Relaxed structures: Fe

Films of Fe with (001) faces were cut to different thicknesses. Each has the bulk's composition, and bare surfaces. The in-plane lattice was held at the bulk's, and all atoms relaxed.

The (001) surface of Fe (Im-3m), 5.7 Å film, spin-polarized, relaxed in PBE (GPAW):
4
Lattice="2.8428 0 0 0 2.8428 0 0 0 17.2486" pbc="T T F"
Fe 1.421 1.421 6.467
Fe 0 0 7.87
Fe 1.421 1.421 9.379
Fe 0 0 10.781

The (001) surface of Fe (Im-3m), 7.1 Å film, spin-polarized, relaxed in PBE (GPAW):
5
Lattice="2.8428 0 0 0 2.8428 0 0 0 18.6648" pbc="T T F"
Fe 1.421 1.421 6.474
Fe 0 0 7.865
Fe 1.421 1.421 9.332
Fe 0 0 10.8
Fe 1.421 1.421 12.191

The (001) surface of Fe (Im-3m), 8.5 Å film, spin-polarized, relaxed in PBE (GPAW):
6
Lattice="2.8428 0 0 0 2.8428 0 0 0 20.0811" pbc="T T F"
Fe 1.421 1.421 6.429
Fe 0 0 7.839
Fe 1.421 1.421 9.309
Fe 0 0 10.772
Fe 1.421 1.421 12.242
Fe 0 0 13.652

The (001) surface of Fe (Im-3m), 9.9 Å film, spin-polarized, relaxed in PBE (GPAW):
7
Lattice="2.8428 0 0 0 2.8428 0 0 0 21.4973" pbc="T T F"
Fe 1.421 1.421 6.472
Fe 0 0 7.861
Fe 1.421 1.421 9.325
Fe 0 0 10.749
Fe 1.421 1.421 12.172
Fe 0 0 13.637
Fe 1.421 1.421 15.025
